Relaxed structures from a DFT study of interstitial Cu in TeO2 (P41212)

They can include metastable forms and reference structures, such as a clean host or a free molecule. Learned potentials proposed many of the starting structures, and made any amorphous part.

A periodic cell (CuO64Te32, atomic moments summing to 0.8 μB), relaxed in r2SCAN:
97
Lattice="0 9.6885 -7.7035 9.6885 0 -7.7035 -9.6885 0 -7.7035" pbc="T T T"
O -1.258 9.009 -20.695
O 1.16 7.928 -19.773
Te -0.171 9.549 -19.275
O -1.748 6.005 -18.763
O -0.701 8.424 -17.856
O 4.16 8.409 -17.874
Te 2.545 7.157 -17.362
Te -2.277 7.128 -17.342
O -3.562 5.497 -16.836
O 1.331 5.514 -16.761
O -1.126 6.601 -15.942
O 3.709 6.715 -15.907
Te 5.22 5.424 -15.472
Te -4.692 4.98 -15.426
Te 0.126 5 -15.398
O -3.096 3.68 -14.903
O 1.754 8.542 -14.867
O -7.958 8.558 -14.9
O -3.056 8.582 -14.86
O 1.65 3.618 -14.824
O 6.478 8.499 -14.824
O 0.548 1.217 -13.967
O -4.159 6.142 -14.045
O 0.663 6.112 -13.975
O 5.328 6.245 -13.581
Te 2.114 2.412 -13.457
Te -2.565 2.558 -13.487
Te -7.45 7.389 -13.514
Te -2.523 7.387 -13.471
Te 2.297 7.4 -13.474
Te 7.017 7.397 -13.384
O 3.643 3.975 -12.957
O -6.137 4.154 -13.019
O -1.239 4.157 -13.018
O -6.098 8.996 -12.994
O 3.636 8.97 -12.962
O -1.237 8.969 -12.934
O -3.666 3.125 -12.068
O -3.667 7.912 -12.074
O 1.089 3.004 -12
O 6.107 3.065 -12.048
O 1.202 7.939 -12.039
O 6.115 8.1 -11.88
Te -4.985 4.71 -11.592
Te -0.139 4.702 -11.588
Te 4.738 4.656 -11.572
Te -4.999 9.545 -11.575
Te 9.581 4.708 -11.522
Te -0.096 9.531 -11.541
Te 4.682 9.583 -11.516
O -1.615 6.156 -11.27
O -1.74 1.193 -11.066
O 3.126 5.97 -11.085
O 3.11 1.133 -11.049
O -6.609 5.999 -11.03
O -5.557 3.546 -10.232
O 4.177 3.531 -10.143
O 9.024 3.587 -10.131
O -0.801 3.68 -10.149
O -0.606 8.441 -10.104
O 4.135 8.435 -10.124
Te -2.306 7.093 -9.775
Te -7.148 2.326 -9.665
O -3.62 5.512 -9.662
Te 2.561 7.092 -9.669
Te -2.3 2.275 -9.626
Te 2.587 2.284 -9.636
Te 7.388 2.253 -9.623
O 1.258 5.484 -9.161
O -3.552 0.604 -9.137
O 1.303 0.65 -9.108
O -8.436 0.706 -9.076
O 6.115 0.663 -9.091
O -1.125 1.746 -8.258
O -5.974 1.777 -8.269
O -1.262 6.445 -8.343
O 8.517 1.727 -8.205
O 3.697 1.776 -8.204
O 3.678 6.568 -8.247
Te 0.122 4.968 -7.751
Te -4.638 0.041 -7.703
Te -9.602 0.099 -7.742
Te 0.156 0.144 -7.706
Te 4.963 0.153 -7.678
O 1.737 3.691 -7.207
O -3.009 3.637 -7.136
Cu -5.195 3.164 -7.005
O -4.194 1.306 -6.365
O 0.629 6.148 -6.361
O 0.645 1.284 -6.293
O 5.502 1.284 -6.272
Te 2.297 2.588 -5.786
Te -2.395 2.565 -5.727
O -1.214 4.167 -5.26
O 1.171 3.124 -4.354
O -1.721 1.139 -3.317
O 3.008 1.141 -3.344

A periodic cell (CuO64Te32, charge +2, atomic moments summing to 0.9 μB), relaxed in r2SCAN:
97
Lattice="0 9.6885 -7.7035 9.6885 0 -7.7035 -9.6885 0 -7.7035" pbc="T T T"
O -1.179 9.001 -20.691
O 1.237 7.947 -19.729
Te 4.676 9.56 -19.268
Te -0.105 9.546 -19.231
O -1.708 5.977 -18.75
O -0.653 8.395 -17.855
O 4.109 8.422 -17.881
Te 2.459 7.202 -17.458
Te -2.263 7.091 -17.34
O -3.566 5.501 -16.835
O 1.264 5.557 -16.82
O -1.157 6.587 -15.903
O 3.595 6.74 -15.94
Te 4.853 5.354 -15.468
Te 0.128 0.154 -15.403
Te -4.672 4.976 -15.4
Te 0.142 5.021 -15.388
Te -4.604 9.518 -15.445
O -3.069 3.721 -14.879
O 1.764 3.717 -14.87
O -7.936 8.559 -14.892
O 1.748 8.589 -14.866
O 6.658 8.651 -14.877
O -3.024 8.505 -14.849
O 0.625 1.296 -13.979
O -4.151 6.132 -13.996
O 0.67 6.153 -13.98
O 5.414 6.322 -13.994
Te 2.207 2.537 -13.465
Te -2.559 2.584 -13.468
Te -7.396 7.407 -13.511
Te 2.29 7.445 -13.473
Te 7.176 7.513 -13.473
Te -2.532 7.336 -13.399
O -6.099 4.149 -12.956
O 3.666 4.071 -12.978
O -1.284 4.209 -12.955
O -6.071 9.01 -13.018
O 3.604 9.017 -12.972
O -1.242 8.974 -12.922
O -3.668 3.113 -12.024
O 1.131 3.114 -12.033
O -3.675 7.931 -12.045
O 1.195 7.951 -12.025
O 6.086 8.047 -12.031
O 6.097 3.009 -11.944
Te -0.083 9.551 -11.559
Te -4.978 4.678 -11.548
Te -0.163 4.722 -11.538
Te 4.705 4.677 -11.535
Te 9.612 4.716 -11.489
Te 4.702 9.567 -11.542
O -1.716 1.142 -11.056
O 3.088 1.149 -11.055
O -6.632 6.007 -11.052
O 3.118 5.954 -11.064
O -1.736 6.08 -11.05
O -6.631 1.167 -11.041
O 4.173 8.389 -10.169
O -5.531 3.597 -10.097
O -0.761 3.603 -10.13
O 4.177 3.556 -10.118
O 9.067 3.586 -10.108
O -0.583 8.448 -10.105
Te -7.21 2.3 -9.665
Te 2.58 7.096 -9.651
Te -2.249 2.254 -9.639
Te 2.56 2.281 -9.63
Te 7.409 2.281 -9.6
Te -2.202 7.25 -9.637
O -3.588 0.536 -9.152
O -8.431 0.714 -9.109
O 1.251 0.674 -9.124
O 6.085 0.716 -9.143
O 1.268 5.503 -9.128
O -3.607 5.671 -9.118
O -6.089 1.722 -8.228
O 3.665 1.745 -8.202
O 8.517 1.73 -8.18
O -1.156 1.752 -8.203
O -1.145 6.627 -8.214
O 3.71 6.583 -8.235
Te 0.145 0.142 -7.688
Te 4.99 0.193 -7.692
Te 0.149 5.013 -7.7
Cu -4.743 2.766 -7.469
O 1.737 3.717 -7.179
O -3.163 3.639 -6.965
O -4.199 1.207 -6.473
O 0.645 1.296 -6.279
O 5.503 1.345 -6.293
O 0.668 6.143 -6.278
Te 2.276 2.574 -5.785
Te -2.357 2.588 -5.585
O -1.224 4.166 -5.234
O 1.161 3.104 -4.349
O -1.694 1.173 -3.311

A periodic cell (CuO32Te16, charge +3), relaxed in r2SCAN:
49
Lattice="-9.6885 0 0 0 -9.6885 0 -4.8443 -4.8443 7.7035" pbc="T T T"
Te -4.822 -9.712 0.17
O -7.963 -1.394 0.191
O -8.083 -6.06 0.461
O -3.154 -6.12 0.539
O -3.103 -1.177 0.483
O -9.148 -3.739 1.293
O -8.862 -8.604 1.409
O -4.168 -3.585 1.402
Te -7.519 -2.737 1.422
O -4.233 -8.547 1.522
Te -7.489 -7.143 1.899
Te -2.527 -2.274 1.908
Te -2.541 -7.101 2.023
O -10.794 -10.443 2.358
O -11.039 -5.515 2.419
O -5.993 -10.222 2.631
O -6.311 -5.386 2.566
O -8.225 -1.945 3.008
O -3.571 -11.273 3.303
O -8.706 -6.699 3.279
O -3.799 -6.547 3.35
Cu -6.585 -11.455 3.832
Te -4.647 -9.506 3.819
Te -9.861 -5.036 3.833
Te -5.002 -4.978 3.841
Te -9.82 -9.845 3.852
O -11.36 -8.628 4.322
O -6.394 -8.392 4.345
O -11.491 -3.831 4.381
O -6.716 -3.413 4.666
O -5.369 -10.829 5.038
O -10.227 -11.123 5.16
O -10.35 -6.175 5.271
O -5.577 -5.948 5.348
Te -11.925 -7.392 5.678
Te -11.958 -12.351 5.79
Te -7.09 -7.388 5.765
O -13.328 -9.086 6.188
Te -7.501 -12.377 6.261
O -8.379 -9.053 6.264
O -13.378 -4.09 6.268
O -8.531 -4.298 6.405
O -10.885 -8.012 7.114
O -10.863 -12.941 7.22
O -5.988 -7.973 7.184
O -6.153 -12.835 7.478
Te -4.841 -9.692 7.493
Te -14.415 -14.46 7.689
Te -9.516 -9.542 7.677

A periodic cell (CuO32Te16, charge +3), relaxed in r2SCAN:
49
Lattice="-9.6885 0 0 0 -9.6885 0 -4.8443 -4.8443 7.7035" pbc="T T T"
Te -4.479 -9.609 0.036
Te -9.562 -4.671 0.006
Te -4.682 -4.705 0.006
Cu -7.06 -9.475 0.091
O -3.091 -6.007 0.519
O -7.959 -5.916 0.541
O -7.924 -1.338 0.503
O -3.148 -1.248 0.488
O -8.749 -8.647 1.192
O -4.119 -8.449 1.431
O -9.062 -3.51 1.426
O -4.149 -3.6 1.453
Te -2.54 -7.031 1.995
Te -7.39 -6.947 2
Te -7.422 -2.413 2.037
Te -2.579 -2.368 1.995
O -10.98 -10.376 2.415
O -6.131 -10.394 2.377
O -11.056 -5.43 2.498
O -6.197 -5.414 2.511
O -8.684 -6.58 3.314
O -3.796 -6.604 3.344
O -8.527 -11.459 3.416
O -3.688 -11.427 3.368
Te -9.873 -9.821 3.819
Te -5.056 -9.775 3.804
Te -4.961 -4.967 3.892
Te -9.875 -4.947 3.902
O -11.426 -8.525 4.348
O -6.613 -8.483 4.287
O -11.534 -3.583 4.285
O -6.583 -3.579 4.373
O -10.444 -10.946 5.281
O -5.575 -10.872 5.26
O -5.597 -6.022 5.311
O -10.423 -6.002 5.35
Te -12.038 -12.086 5.639
Te -7.131 -12.113 5.731
Te -11.994 -7.475 5.813
Te -7.168 -7.456 5.776
O -8.4 -9.063 6.268
O -13.255 -9.048 6.281
O -13.315 -4.367 6.306
O -8.335 -4.174 6.293
O -11.019 -12.841 7.126
O -5.949 -12.692 7.165
O -10.799 -7.972 7.188
O -5.997 -7.938 7.164
Te -5.014 -14.35 7.591

A periodic cell (CuO32Te16, charge +3), relaxed in r2SCAN:
49
Lattice="-9.6885 0 0 0 -9.6885 0 -4.8443 -4.8443 7.7035" pbc="T T T"
Te -9.493 -4.798 0.107
Te -4.827 -4.801 0.164
O -8.015 -6.012 0.531
O -3.123 -6.035 0.459
O -8.036 -1.249 0.462
O -3.219 -1.512 0.625
O -4.188 -8.432 1.331
O -8.941 -8.481 1.479
O -9.09 -3.627 1.519
O -4.198 -3.808 1.624
Te -2.533 -7.085 1.916
Te -7.44 -2.319 1.919
Te -7.366 -7.145 2.007
O -5.955 -10.5 2.095
Te -2.486 -2.584 2.224
O -10.923 -5.56 2.441
O -6.156 -5.514 2.393
O -11.106 -10.537 2.552
O -8.505 -11.364 3.333
O -3.686 -6.572 3.301
Te -4.78 -9.787 3.379
O -6.127 -8.158 3.428
O -8.512 -6.644 3.405
O -3.764 -11.694 3.468
Te -9.733 -5.06 3.838
Te -4.994 -5.038 3.834
Te -9.886 -9.879 3.861
O -11.43 -3.595 4.316
O -6.531 -3.616 4.395
O -11.458 -8.573 4.455
O -5.723 -10.05 5.037
Cu -5.769 -8.081 5.205
O -5.577 -6.204 5.208
O -10.323 -10.967 5.334
O -10.276 -6.086 5.316
Te -12.033 -12.17 5.722
Te -7.161 -12.263 5.821
Te -11.962 -7.44 5.87
O -13.14 -4.159 6.306
O -8.363 -4.099 6.344
O -13.325 -8.861 6.41
O -8.532 -8.833 6.513
Te -7.784 -7.059 6.559
O -5.856 -12.646 7.119
O -6.139 -7.832 7.083
O -10.866 -12.657 7.188
O -10.861 -7.953 7.338
Te -9.773 -14.2 7.603
Te -14.31 -14.362 7.694

A periodic cell (CuO32Te16, charge -1), relaxed in r2SCAN:
49
Lattice="-9.6885 0 0 0 -9.6885 0 -4.8443 -4.8443 7.7035" pbc="T T T"
Te -9.642 -9.543 0.02
Te -4.723 -4.616 0.067
Te -4.67 -9.466 0.161
O -7.909 -6.05 0.436
O -3.202 -5.926 0.523
O -3.105 -1.231 0.475
O -7.995 -1.179 0.632
O -9.071 -8.386 1.406
O -8.945 -3.643 1.372
O -4.133 -3.599 1.55
O -3.942 -8.36 1.565
Te -7.347 -7.177 1.822
Te -2.441 -7.058 1.91
Te -2.499 -2.333 1.891
Te -7.386 -2.373 2.005
O -10.719 -10.56 2.218
O -5.977 -5.593 2.344
O -6.02 -10.422 2.413
O -10.869 -5.364 2.447
O -8.39 -6.53 3.229
O -3.494 -11.391 3.368
O -3.54 -6.497 3.373
O -8.409 -11.515 3.454
Te -10.061 -9.641 3.753
O -11.603 -8.559 3.752
Te -9.648 -4.962 3.805
Te -4.955 -5.017 3.825
Te -4.969 -9.91 3.887
O -6.624 -8.684 4.428
O -6.694 -3.904 4.408
O -11.309 -3.831 4.599
Cu -3.349 -7.711 5.039
O -10.078 -6.397 4.962
O -5.53 -11.183 5.16
O -10.527 -10.83 5.189
O -5.404 -6.264 5.161
Te -7.189 -12.314 5.702
Te -11.915 -12.203 5.804
Te -7.132 -7.468 5.775
O -13.401 -9.216 6.203
O -8.464 -8.909 6.334
O -8.519 -4.187 6.321
Te -11.542 -6.311 6.359
O -13.277 -4.159 6.389
O -6.071 -12.862 7.147
O -6.013 -7.976 7.212
O -10.805 -12.643 7.297
O -10.748 -7.688 7.462
Te -14.421 -9.616 7.69

A periodic cell (CuO64Te32, charge +2, atomic moments summing to 0.9 μB), relaxed in r2SCAN:
97
Lattice="0 9.6885 -7.7035 9.6885 0 -7.7035 -9.6885 0 -7.7035" pbc="T T T"
O -1.281 9.062 -20.696
O 1.133 7.999 -19.819
Te -0.086 9.652 -19.396
Te 4.685 9.546 -19.267
O -1.628 6.034 -18.775
O -0.56 8.518 -17.882
O 4.147 8.442 -17.839
Te -1.944 7.256 -17.418
Te 2.588 7.121 -17.334
Cu -4.512 7.197 -17.032
O 1.356 5.452 -16.825
O -3.651 5.59 -16.584
O 3.731 6.604 -15.929
O -0.977 6.691 -15.944
Te 0.222 4.945 -15.414
Te -4.702 4.767 -15.219
O -3.122 3.634 -14.878
O 1.718 3.616 -14.918
O -3.242 8.423 -14.924
O -7.966 8.499 -14.949
O 1.734 8.517 -14.905
O 6.559 8.518 -14.901
O 0.659 1.202 -13.968
O 0.746 6.045 -13.978
O 5.519 6.101 -13.966
O -4.282 5.997 -13.869
Te 2.264 2.53 -13.467
Te -7.412 7.435 -13.502
Te -2.618 7.395 -13.479
Te 2.28 7.407 -13.479
Te 7.087 7.401 -13.486
Te -2.563 2.495 -13.425
O -1.307 4.13 -12.986
O 3.543 4.143 -12.987
O -6.139 9.027 -12.986
O -1.343 8.992 -13.007
O 3.565 9.052 -12.964
O -6.121 4.115 -12.949
O -3.697 3.055 -12.05
O 1.116 3.07 -12.082
O 6.008 3.184 -12.068
O -3.732 7.925 -12.057
O 1.104 7.938 -12.104
O 6.007 7.963 -12.04
Te -0.186 4.684 -11.579
Te 4.657 4.678 -11.573
Te -0.196 9.534 -11.6
Te 4.705 9.629 -11.595
Te -5.005 4.706 -11.544
O -1.732 1.163 -11.058
O 3.089 1.175 -11.06
O -6.572 6.029 -11.082
O -1.772 5.991 -11.068
O 2.952 6.022 -11.095
O -6.568 1.177 -11.046
O 9.021 3.573 -10.161
O -0.697 8.409 -10.174
O 4.125 8.509 -10.153
O -5.551 3.598 -10.119
O -0.692 3.578 -10.142
O 4.158 3.584 -10.136
Te 2.241 7.034 -9.685
Te -7.131 2.308 -9.641
Te -2.268 2.286 -9.626
Te 2.551 2.279 -9.625
Te 7.414 2.272 -9.636
Te -2.296 7.104 -9.637
O -8.405 0.678 -9.12
O -3.572 0.669 -9.098
O 1.298 0.674 -9.11
O 6.123 0.681 -9.112
O 1.23 5.445 -9.095
O -3.559 5.504 -9.11
O 3.598 6.621 -8.396
O -5.992 1.815 -8.208
O -1.14 1.751 -8.217
O 3.699 1.773 -8.212
O 8.548 1.76 -8.217
O -1.138 6.581 -8.236
Te -9.562 0.136 -7.744
Te 0.157 0.138 -7.712
Te 4.979 0.142 -7.717
Te -4.761 0.235 -7.698
Te -4.698 4.989 -7.705
Te 0.066 4.955 -7.642
O -3.077 3.705 -7.194
O 1.696 3.666 -7.164
O 0.657 1.24 -6.27
O -4.173 1.297 -6.265
O 5.509 1.255 -6.281
O 0.655 6.098 -6.286
Te 2.265 2.508 -5.796
Te -2.562 2.587 -5.774
O -1.213 4.164 -5.29
O 1.157 3.011 -4.346
Te -0.043 4.629 -3.88
O -1.783 1.155 -3.363

A periodic cell (CuO32Te16, charge +2, atomic moments summing to 0.9 μB), relaxed in r2SCAN:
49
Lattice="-9.6885 0 0 0 -9.6885 0 -4.8443 -4.8443 7.7035" pbc="T T T"
Te -9.542 -4.786 0.045
O -3.136 -5.93 0.395
O -7.966 -1.195 0.43
O -3.123 -1.173 0.421
O -7.993 -6.064 0.521
O -4.093 -8.373 1.358
O -8.889 -3.626 1.363
O -4.233 -3.597 1.379
O -8.988 -8.461 1.471
Te -2.57 -7.056 1.825
Te -7.301 -2.291 1.805
Te -2.617 -2.305 1.834
Te -7.397 -7.134 1.968
O -10.875 -5.363 2.269
O -11.017 -10.39 2.4
O -6.168 -10.291 2.399
O -6.108 -5.504 2.414
O -8.528 -11.55 3.231
O -3.757 -11.472 3.242
O -3.653 -6.514 3.254
O -8.522 -6.548 3.391
Te -9.714 -10.062 3.695
Te -9.869 -4.727 3.728
Te -4.953 -9.855 3.778
Te -4.932 -4.913 3.759
O -11.496 -3.642 4.288
O -6.511 -8.484 4.368
O -6.552 -3.728 4.366
O -11.249 -8.371 4.595
Cu -9.52 -7.533 5.034
O -10.417 -5.911 5.117
O -10.27 -11.054 5.182
O -5.476 -10.963 5.205
O -5.317 -6.089 5.238
Te -7.081 -12.231 5.731
Te -11.956 -12.207 5.76
Te -6.851 -7.262 5.75
Te -12.252 -7.448 5.926
O -8.555 -8.827 6.219
O -8.381 -4.125 6.239
O -13.258 -9.086 6.267
O -13.239 -4.078 6.289
O -10.818 -12.741 7.161
O -5.982 -12.711 7.207
O -5.896 -7.925 7.206
O -10.972 -7.826 7.279
Te -9.521 -14.327 7.645
Te -9.599 -9.542 7.649
Te -14.393 -14.307 7.679

A periodic cell (CuO32Te16, charge +3), relaxed in HSE06:
49
Lattice="-9.6885 0 0 0 -9.6885 0 -4.8443 -4.8443 7.7035" pbc="T T T"
Cu -4.749 -6.868 0.302
O -7.992 -5.941 0.534
O -7.983 -1.054 0.548
O -3.087 -1.095 0.57
O -3.249 -6.034 0.824
O -4.194 -8.399 1.099
O -9.157 -8.339 1.415
O -9.037 -3.498 1.362
O -4.315 -3.439 1.368
Te -7.572 -7.14 1.915
Te -7.459 -2.246 1.888
Te -2.533 -2.249 1.995
Te -2.308 -7.113 2.146
O -6.079 -10.371 2.377
O -5.97 -5.684 2.379
O -10.916 -10.463 2.454
O -10.94 -5.522 2.462
O -8.499 -11.444 3.387
O -3.655 -11.439 3.381
O -8.55 -6.533 3.39
O -3.515 -6.729 3.52
Te -5.049 -9.835 3.827
Te -4.982 -4.995 3.789
Te -9.79 -9.898 3.865
Te -9.817 -4.959 3.95
O -11.436 -8.518 4.289
O -6.596 -8.549 4.339
O -6.55 -3.775 4.276
O -11.424 -3.621 4.378
O -5.599 -11.004 5.201
O -10.482 -6.114 5.249
O -5.447 -6.124 5.23
O -10.375 -10.899 5.33
Te -12.14 -7.425 5.614
Te -7.069 -12.304 5.667
Te -12.048 -12.198 5.743
Te -7.016 -7.333 5.699
O -8.532 -4.348 6.138
O -13.348 -9.01 6.182
O -8.47 -8.917 6.248
O -13.235 -4.089 6.311
O -6.052 -12.833 7.125
O -11.026 -8.05 7.139
O -10.9 -12.72 7.221
O -6.017 -7.925 7.161
Te -9.646 -9.247 7.598
Te -9.503 -4.98 7.595
Te -14.388 -14.357 7.686
Te -14.413 -9.478 7.675

A periodic cell (CuO32Te16, charge +2, net moment 1 μB), relaxed in HSE06:
49
Lattice="-9.6885 0 0 0 -9.6885 0 -4.8443 -4.8443 7.7035" pbc="T T T"
Cu -4.79 -6.933 0.258
O -7.977 -5.955 0.535
O -2.997 -1.127 0.522
O -8.002 -1.067 0.554
O -3.222 -6.033 0.737
O -4.186 -8.475 1.192
O -9.132 -8.349 1.405
O -9.039 -3.511 1.377
O -4.282 -3.36 1.375
Te -7.55 -7.139 1.923
Te -7.464 -2.243 1.905
Te -2.53 -2.264 1.984
Te -2.349 -7.074 2.055
O -6.101 -10.38 2.399
O -5.992 -5.67 2.393
O -10.921 -5.502 2.43
O -10.915 -10.444 2.463
O -8.509 -11.448 3.393
O -3.648 -11.398 3.36
O -8.552 -6.533 3.378
O -3.531 -6.68 3.453
Te -5.044 -9.838 3.83
Te -4.965 -5.02 3.8
Te -9.819 -9.896 3.893
Te -9.835 -4.951 3.92
O -6.611 -8.55 4.343
O -11.435 -8.534 4.345
O -6.549 -3.776 4.301
O -11.471 -3.667 4.343
O -5.583 -11 5.211
O -10.468 -6.104 5.229
O -5.43 -6.147 5.228
O -10.382 -10.959 5.321
Te -12.115 -7.387 5.635
Te -12.063 -12.262 5.744
Te -7.075 -12.314 5.684
Te -7.042 -7.346 5.711
O -13.297 -8.997 6.233
O -8.502 -4.306 6.177
O -8.497 -8.838 6.255
O -13.302 -4.13 6.278
O -6.049 -12.826 7.148
O -10.946 -12.846 7.169
O -6.013 -7.952 7.152
O -10.989 -7.859 7.158
Te -9.684 -9.18 7.62
Te -9.446 -4.984 7.642
Te -14.411 -14.37 7.698
Te -14.399 -9.486 7.679

A periodic cell (CuO32Te16, charge +1), relaxed in HSE06:
49
Lattice="-9.6885 0 0 0 -9.6885 0 -4.8443 -4.8443 7.7035" pbc="T T T"
O -8.014 -1.163 0.514
O -3.032 -1.203 0.489
O -8.084 -6.101 0.563
O -3.175 -6.074 0.553
Cu -5.247 -6.825 1.017
O -9.161 -8.492 1.44
O -4.087 -8.532 1.368
O -8.992 -3.606 1.409
O -4.178 -3.521 1.373
Te -7.456 -2.27 1.919
Te -7.675 -7.254 1.976
Te -2.433 -7.057 1.958
Te -2.563 -2.292 1.968
O -6.168 -10.35 2.429
O -10.994 -5.435 2.425
O -11 -10.411 2.481
O -6.076 -5.667 2.473
O -8.57 -11.471 3.344
O -3.74 -11.452 3.314
O -8.699 -6.607 3.389
O -3.617 -6.624 3.351
Te -5.02 -9.856 3.817
Te -4.954 -4.996 3.818
Te -9.85 -9.876 3.856
Te -9.883 -4.943 3.881
O -6.549 -8.46 4.324
O -6.548 -3.723 4.319
O -11.403 -8.507 4.359
O -11.454 -3.621 4.358
O -5.584 -10.943 5.235
O -10.369 -10.926 5.307
O -5.41 -6.072 5.282
O -10.486 -6.031 5.265
Te -7.104 -12.313 5.738
Te -12.018 -7.408 5.728
Te -7.033 -7.352 5.743
Te -11.964 -12.252 5.819
O -8.363 -8.898 6.243
O -8.378 -4.26 6.244
O -13.19 -9.046 6.32
O -13.235 -4.142 6.328
O -5.984 -12.83 7.144
O -5.933 -7.923 7.149
O -10.799 -12.84 7.176
O -10.833 -7.863 7.15
Te -14.422 -14.429 7.641
Te -9.561 -9.344 7.591
Te -14.396 -9.516 7.678
Te -9.43 -4.847 7.681

A periodic cell (CuO32Te16, net moment 1 μB), relaxed in HSE06:
49
Lattice="-9.6885 0 0 0 -9.6885 0 -4.8443 -4.8443 7.7035" pbc="T T T"
Te -4.641 -9.626 0.023
O -3.017 -6.042 0.549
O -8.066 -5.994 0.586
O -3.207 -1.218 0.601
O -7.969 -1.1 0.555
Cu -5.217 -6.52 0.69
O -9.137 -8.415 1.401
O -4.141 -8.402 1.358
O -9.083 -3.496 1.367
O -4.339 -3.451 1.794
Te -7.59 -7.199 1.931
Te -7.449 -2.282 1.91
Te -2.431 -7.094 1.957
Te -2.663 -2.328 2.044
O -10.976 -10.421 2.414
O -6.019 -10.443 2.403
O -10.926 -5.487 2.44
O -6.059 -5.683 2.461
O -8.495 -11.421 3.356
O -8.601 -6.595 3.382
O -3.585 -6.597 3.353
O -3.576 -11.354 3.541
Te -9.864 -9.862 3.812
Te -5.01 -9.823 3.848
Te -4.962 -5.024 3.835
Te -9.861 -4.957 3.891
O -6.55 -8.424 4.157
O -6.573 -3.701 4.327
O -11.438 -8.538 4.405
O -11.468 -3.691 4.36
O -10.398 -11.004 5.195
O -5.64 -10.872 5.263
O -10.422 -6.082 5.259
O -5.479 -6.13 5.257
Te -7.153 -7.421 5.624
Te -12.01 -7.395 5.748
Te -7.134 -12.31 5.751
Te -11.967 -12.216 5.755
O -8.507 -8.964 5.802
O -13.253 -8.978 6.327
O -8.386 -4.252 6.297
O -13.242 -4.153 6.32
O -10.825 -12.78 7.147
O -5.981 -12.832 7.127
O -6.116 -8.073 7.053
O -10.853 -7.82 7.204
Te -9.341 -9.094 7.623
Te -14.411 -14.406 7.654
Te -14.441 -9.502 7.688

A periodic cell (CuO32Te16, charge -1), relaxed in HSE06:
49
Lattice="-9.6885 0 0 0 -9.6885 0 -4.8443 -4.8443 7.7035" pbc="T T T"
Te -9.571 -9.542 0
Te -4.669 -9.518 0.022
Te -9.531 -4.666 0.098
Cu -5.798 -6.1 0.385
O -2.83 -5.898 0.446
O -3.284 -1.169 0.64
O -7.976 -6.032 0.721
O -7.959 -1.037 0.658
O -4.117 -8.274 1.309
O -9.202 -8.333 1.406
O -9.011 -3.486 1.47
Te -2.464 -7.055 1.85
Te -7.377 -2.222 1.986
Te -7.581 -7.282 2.08
O -4.468 -3.819 2.118
Te -2.47 -2.137 2.058
O -10.899 -10.481 2.339
O -5.928 -10.367 2.444
O -10.845 -5.513 2.449
O -6.138 -5.81 2.576
O -3.582 -6.498 3.242
O -8.356 -11.331 3.462
O -3.527 -11.306 3.526
O -8.595 -6.646 3.515
Te -4.889 -4.902 3.645
Te -4.933 -9.775 3.909
Te -9.861 -4.967 3.932
Te -9.738 -9.762 4.065
O -6.502 -8.464 4.301
O -6.579 -3.62 4.261
O -11.532 -3.771 4.354
O -11.396 -8.552 4.527
O -10.466 -11.158 5.061
O -5.541 -10.883 5.287
O -10.423 -6.065 5.323
O -5.593 -6.116 5.415
Te -12.031 -12.255 5.721
Te -7.113 -12.263 5.706
O -8.737 -9.304 5.665
Te -6.968 -7.315 5.729
Te -11.957 -7.385 5.874
O -8.416 -4.204 6.272
O -13.18 -9.011 6.444
O -13.22 -4.178 6.374
O -5.995 -12.865 7.089
O -10.875 -12.735 7.146
O -6.038 -8.125 7.17
O -10.815 -7.751 7.303
Te -9.168 -9.13 7.692

A periodic cell (CuO32Te16, charge +2, net moment 1 μB), relaxed in DD-RSH-CAM:
49
Lattice="-9.6885 0 0 0 -9.6885 0 -4.8443 -4.8443 7.7035" pbc="T T T"
Cu -4.816 -6.94 0.271
O -2.966 -1.109 0.548
O -8 -5.932 0.57
O -8.019 -1.034 0.587
O -3.248 -6.039 0.748
O -4.186 -8.49 1.19
O -4.263 -3.317 1.343
O -9.133 -8.326 1.367
O -9.031 -3.48 1.354
Te -7.593 -7.132 1.919
Te -7.49 -2.215 1.904
Te -2.364 -7.041 2.048
Te -2.538 -2.242 1.996
O -6.138 -10.389 2.431
O -5.988 -5.713 2.396
O -10.95 -5.49 2.444
O -10.944 -10.456 2.505
O -3.677 -11.379 3.325
O -8.592 -6.519 3.342
O -8.538 -11.436 3.365
O -3.537 -6.674 3.426
Te -5.069 -9.858 3.828
Te -4.972 -5.057 3.782
Te -9.841 -9.923 3.904
Te -9.869 -4.966 3.912
O -6.524 -3.814 4.319
O -11.422 -8.559 4.39
O -6.601 -8.573 4.373
O -11.468 -3.691 4.37
O -5.6 -11.03 5.175
O -5.426 -6.181 5.188
O -10.483 -6.122 5.196
O -10.385 -10.987 5.307
Te -12.095 -7.405 5.646
Te -7.045 -12.349 5.673
Te -7.011 -7.358 5.706
Te -12.055 -12.291 5.75
O -8.476 -4.295 6.22
O -13.254 -8.981 6.282
O -8.481 -8.796 6.278
O -13.281 -4.128 6.301
O -10.945 -12.837 7.148
O -6.015 -12.84 7.111
O -5.979 -7.953 7.118
O -10.96 -7.826 7.136
Te -9.673 -9.132 7.612
Te -14.398 -14.354 7.688
Te -14.379 -9.454 7.684
Te -9.391 -4.994 7.661
